Relaxed structures: Ga5AlAs5Sb

One point defect at a time was put into Ga5AlAs5Sb: Ga interstitial; F interstitial. The perfect cell has 24 atoms. Its lattice was held, and the atoms relaxed.

A neutral Ga interstitial in Ga5AlAs5Sb (Pm), 24-atom cell, relaxed in r2SCAN:
25
Lattice="0 8.1309 0 7.0386 4.0654 0.0029 -0.0041 -4.0654 -9.9544" pbc="T T T"
Al 0.035 4.065 -9.939
Ga 3.484 -1.906 -9.737
Ga 3.484 1.906 -9.737
As 5.912 1.984 -9.102
As 5.912 6.146 -9.102
As 2.208 0 -8.974
As 2.328 4.065 -9.029
Ga 5.905 2.033 -6.666
Ga 5.905 6.098 -6.666
Ga 2.354 4.065 -6.558
Ga 2.296 0 -6.526
As 4.7 8.131 -5.975
As 4.742 4.065 -5.894
As 1.156 2.045 -5.803
As 1.156 6.086 -5.803
Ga 4.776 8.131 -3.574
Ga 4.898 4.065 -3.463
Ga 1.068 2.026 -3.376
Ga 1.068 6.105 -3.376
As 0.054 0 -2.459
Sb 3.507 2.108 -2.504
As 0.008 4.065 -2.527
Sb 3.507 6.023 -2.504
Ga 4.56 8.131 -0.909
Al 6.996 8.131 -0.008

A neutral Ga interstitial in Ga5AlAs5Sb (Pm), 24-atom cell, relaxed in PBEsol:
25
Lattice="0 8.1182 0 7.0253 4.0591 0.0047 -0.0066 -4.0591 -9.9377" pbc="T T T"
Al 0.034 4.059 -9.925
Ga 3.469 -1.901 -9.725
Ga 3.469 1.901 -9.725
As 5.895 1.992 -9.098
As 5.895 6.126 -9.098
As 2.33 4.059 -9.021
As 2.214 0 -8.926
Ga 5.893 2.038 -6.662
Ga 5.893 6.08 -6.662
Ga 2.35 4.059 -6.553
Ga 2.294 0 -6.482
As 4.699 8.118 -5.979
As 4.728 4.059 -5.883
As 1.151 2.048 -5.791
As 1.151 6.07 -5.791
Ga 4.746 8.118 -3.574
Ga 4.885 4.059 -3.456
Ga 1.055 2.028 -3.367
Ga 1.055 6.09 -3.367
As 0.053 0 -2.456
Sb 3.491 2.108 -2.496
Sb 3.491 6.01 -2.496
As 7.015 8.118 -2.512
Ga 4.573 8.118 -0.902
Al 7.021 8.118 -0.001

A neutral F interstitial in Ga5AlAs5Sb (Pm), 24-atom cell, relaxed in r2SCAN:
25
Lattice="0 8.1309 0 7.0386 4.0654 0.0029 -0.0041 -4.0654 -9.9544" pbc="T T T"
Al 0.038 4.065 -9.902
Ga 3.496 -1.945 -9.737
Ga 3.496 1.945 -9.737
As 2.087 0 -9.138
As 5.877 1.932 -9.054
As 2.357 4.065 -9.052
As 5.877 6.199 -9.054
Ga 2.292 0 -6.711
Ga 5.893 1.993 -6.645
Ga 2.33 4.065 -6.605
Ga 5.893 6.138 -6.645
As 4.728 4.065 -5.885
As 4.652 8.131 -5.872
As 1.17 2.021 -5.824
As 1.17 6.109 -5.824
Ga 4.848 4.065 -3.464
Ga 4.857 8.131 -3.461
Ga 1.125 2.018 -3.404
Ga 1.125 6.113 -3.404
As 0.09 4.065 -2.586
As 0.039 0 -2.47
Sb 3.535 2.044 -2.432
Sb 3.535 6.087 -2.432
F 4.932 8.131 -0.739
Al 6.576 8.131 -0.132

A neutral F interstitial in Ga5AlAs5Sb (Pm), 24-atom cell, relaxed in PBEsol:
25
Lattice="0 8.1182 0 7.0253 4.0591 0.0047 -0.0066 -4.0591 -9.9377" pbc="T T T"
Al 0.043 4.059 -9.887
Ga 3.485 -1.935 -9.715
Ga 3.485 1.935 -9.715
As 2.06 0 -9.133
As 5.862 1.929 -9.038
As 2.36 4.059 -9.038
As 5.862 6.189 -9.038
Ga 2.282 0 -6.707
Ga 5.88 1.989 -6.628
Ga 2.323 4.059 -6.593
Ga 5.88 6.129 -6.628
As 4.717 4.059 -5.876
As 4.635 8.118 -5.864
As 1.168 2.017 -5.814
As 1.168 6.101 -5.814
Ga 4.836 4.059 -3.457
Ga 4.849 8.118 -3.453
Ga 1.129 2.011 -3.397
Ga 1.129 6.107 -3.397
As 0.096 4.059 -2.581
As 0.041 0 -2.466
Sb 3.532 2.038 -2.419
Sb 3.532 6.08 -2.419
F 4.908 8.118 -0.745
Al 6.566 8.118 -0.133
